Relaxed structures: Na2TcF6

In Na2TcF6, every Na atom was replaced by Li or Ag. Each began in the structure of Na2TcF6, and the atoms and the lattice relaxed within its symmetry.

Na2TcF6 (P-3m1), unstable to distortion according to a learned potential, relaxed in r2SCAN (VASP):
{"group": "P-3m1", "cell": {"a": 5.529, "c": 4.167}, "sites": [["F", "6i", 0.1723, 0.3447, 0.7573], ["Na", "2d", "1/3", "2/3", 0.3177], ["Tc", "1a", 0, 0, 0]]}

Na2TcF6 (P-3m1), unstable to distortion according to a learned potential, relaxed in PBEsol (VASP):
{"group": "P-3m1", "cell": {"a": 5.517, "c": 4.281}, "sites": [["F", "6i", 0.1706, 0.3412, 0.7585], ["Na", "2d", "1/3", "2/3", 0.3244], ["Tc", "1a", 0, 0, 0]]}

Na2TcF6 (P-3m1), unstable to distortion according to a learned potential, relaxed in WC (SIESTA):
{"group": "P-3m1", "cell": {"a": 5.556, "c": 4.253}, "sites": [["F", "6i", 0.1711, 0.3422, 0.7591], ["Na", "2d", "1/3", "2/3", 0.2959], ["Tc", "1a", 0, 0, 0]]}

Li2TcF6 (P-3m1), unstable to distortion according to a learned potential, relaxed in PBEsol (VASP):
{"group": "P-3m1", "cell": {"a": 5.827, "c": 5.069}, "sites": [["F", "6i", 0.1571, 0.3143, 0.7831], ["Li", "2d", "1/3", "2/3", 0.7403], ["Tc", "1a", 0, 0, 0]]}

Li2TcF6 (P-3m1), unstable to distortion according to a learned potential, relaxed in WC (SIESTA):
{"group": "P-3m1", "cell": {"a": 5.92, "c": 5.035}, "sites": [["F", "6i", 0.1555, 0.3109, 0.7807], ["Li", "2d", "1/3", "2/3", 0.7614], ["Tc", "1a", 0, 0, 0]]}

Ag2TcF6 (P-3m1), unstable to distortion according to a learned potential, relaxed in PBEsol (VASP):
{"group": "P-3m1", "cell": {"a": 5.601, "c": 4.189}, "sites": [["Ag", "2d", "1/3", "2/3", 0.2815], ["F", "6i", 0.1711, 0.3423, 0.7627], ["Tc", "1a", 0, 0, 0]]}

Ag2TcF6 (P-3m1), unstable to distortion according to a learned potential, relaxed in WC (SIESTA):
{"group": "P-3m1", "cell": {"a": 5.6, "c": 4.2}, "sites": [["Ag", "2d", "1/3", "2/3", 0.2699], ["F", "6i", 0.1715, 0.343, 0.7604], ["Tc", "1a", 0, 0, 0]]}

Ag2TcF6 (P-3m1), held on the lattice of Na2TcF6, relaxed in r2SCAN (VASP):
{"group": "P-3m1", "cell": {"a": 5.526, "c": 4.172}, "sites": [["Ag", "2d", "1/3", "2/3", 0.2803], ["F", "6i", 0.1727, 0.3455, 0.7587], ["Tc", "1a", 0, 0, 0]]}

Ag2TcF6 (P-3m1), held on the lattice of Na2TcF6, relaxed in PBEsol (VASP):
{"group": "P-3m1", "cell": {"a": 5.517, "c": 4.281}, "sites": [["Ag", "2d", "1/3", "2/3", 0.2896], ["F", "6i", 0.1717, 0.3434, 0.7618], ["Tc", "1a", 0, 0, 0]]}

Ag2TcF6 (P-3m1), held on the lattice of Na2TcF6, relaxed in WC (SIESTA):
{"group": "P-3m1", "cell": {"a": 5.557, "c": 4.253}, "sites": [["Ag", "2d", "1/3", "2/3", 0.2727], ["F", "6i", 0.1717, 0.3434, 0.7601], ["Tc", "1a", 0, 0, 0]]}
